Relaxed structures: BiSbSe3

A second layer was laid on a sheet of BiSbSe3, in different stackings. The atoms and the in-plane lattice relaxed, and the threefold axis kept the layers from sliding.

A sheet of BiSbSe3, relaxed in PBE+D3(BJ):
5
Lattice="4.0635 0 0 -2.0317 3.5191 0 0 0 19.9226" pbc="T T F"
Se 0 2.346 6.475
Sb 2.032 1.173 8.01
Se 0 0 9.864
Bi 0 2.346 11.83
Se 2.032 1.173 13.447

A sheet of BiSbSe3, two layers, parallel, Se over Se, relaxed in PBE+D3(BJ):
10
Lattice="4.0601 0 0 -2.03 3.5161 0 0 0 30.6513" pbc="T T F"
Se 2.03 1.172 6.609
Sb 0 0 8.144
Se 0 2.344 10
Bi 2.03 1.172 11.962
Se 0 0 13.585
Se 0 0 17.065
Sb 0 2.344 18.606
Se 2.03 1.172 20.458
Bi 0 0 22.424
Se 0 2.344 24.042

A sheet of BiSbSe3, two layers, parallel, Se over a deeper Se, relaxed in PBE+D3(BJ):
10
Lattice="4.0728 0 0 -2.0364 3.5271 0 0 0 29.9513" pbc="T T F"
Se 2.036 1.176 6.764
Sb 0 0 8.29
Se 0 2.351 10.145
Bi 2.036 1.176 12.097
Se 0 0 13.717
Se 0 2.351 16.234
Sb 2.036 1.176 17.772
Se 0 0 19.613
Bi 0 2.351 21.578
Se 2.036 1.176 23.187

A sheet of BiSbSe3, two layers, turned 180°, Se over Bi, relaxed in PBE+D3(BJ):
10
Lattice="4.0677 0 0 -2.0338 3.5227 0 0 0 29.9513" pbc="T T F"
Se 2.034 1.174 6.696
Sb 0 0 8.226
Se 0 2.348 10.081
Bi 2.034 1.174 12.035
Se 0 0 13.655
Se 2.034 1.174 16.294
Sb 0 2.348 17.83
Se 0 0 19.679
Bi 2.034 1.174 21.643
Se 0 2.348 23.257

A sheet of BiSbSe3, two layers, turned 180°, Se over Se, relaxed in PBE+D3(BJ):
10
Lattice="4.0615 0 0 -2.0308 3.5174 0 0 0 30.6513" pbc="T T F"
Se 2.031 1.172 6.594
Sb 0 0 8.129
Se 0 2.345 9.983
Bi 2.031 1.172 11.943
Se 0 0 13.565
Se 0 0 17.085
Sb 2.031 1.172 18.625
Se 0 2.345 20.474
Bi 0 0 22.44
Se 2.031 1.172 24.057
